Crystal record: LiRuPb2O6 (R3)

LiRuPb2O6 was built from LiTiPb2O6 (R3) by replacing Ti by Ru.

VASP relaxed the cell in r2SCAN, with PBE PAW potentials (Li_sv, O, Ru_pv, Pb_d), a 520 eV cutoff, Gaussian smearing of 0.1 eV. That geometry also served for the hybrid HSE06 (VASP). A copy was also relaxed with PBEsol (Quantum ESPRESSO).

Computing times, on virtual CPUs of a shared Intel Xeon server
Method | k-points | One run
r2SCAN (VASP) | 7×7×7 | not given
PBEsol (Quantum ESPRESSO) | 7×7×7 | 3.9 min on 8 CPUs
MS-B86bl (VASP) | 7×7×7 | not given
HSE06 (VASP) | 6×6×6 | not given
One run is the wall time to compute the 10-atom cell from scratch, at fixed geometry with those k-points, plus any analysis of its bands, orbitals and charges, which differs between methods. HSE06 (VASP) takes its exact exchange from every second k-point along each axis.

r2SCAN tends to overstate a metal's moments. HSE06 tends to make a metal's bands too wide and its moments too large, so a GGA is often nearer to measurement. The density of states is a broadened average over interpolated bands, and can be 20% or more from the value at the Fermi level itself. The spins were started parallel, and another order may lie lower.

data_LiRuPb2O6
_symmetry_space_group_name_H-M 'R3'
_symmetry_Int_Tables_number 146
_cell_length_a 5.57
_cell_length_b 5.57
_cell_length_c 13.853
_cell_angle_alpha 90
_cell_angle_beta 90
_cell_angle_gamma 120
loop_
_atom_site_label
_atom_site_fract_x
_atom_site_fract_y
_atom_site_fract_z
Li1 0 0 0.0238
O1 0.0343 0.6182 0.2938
O2 0.0817 0.3451 0.134
Ru1 0 0 0.5398
Pb1 0 0 0.2557
Pb2 0 0 0.7649

Property | Method and value
Formation energy (eV/atom) | r2SCAN gives −1.316
Spin moment per atom (μB) | r2SCAN gives 0.13, HSE06 gives 0.12, PBEsol gives 0.06
Volume per atom (Å³) | r2SCAN gives 12.41
Density of states at E_F (states/eV per atom) | r2SCAN gives 0.18, HSE06 gives 0.10, PBEsol gives 0.40

It has no band gap in r2SCAN, and the states at the Fermi level are mainly O p and Ru d. It has none in HSE06 either. In VASP, PBEsol gives a spin moment per atom of 0.00 μB (while in Quantum ESPRESSO it gives 0.06 μB). The machine-learned potential MACE-MPA-0 disagrees on the volume per atom, giving 14.09 Å³.

At 0 K, the machine-learned potential MACE-MPA-0 finds no imaginary vibration in a supercell of 80 atoms.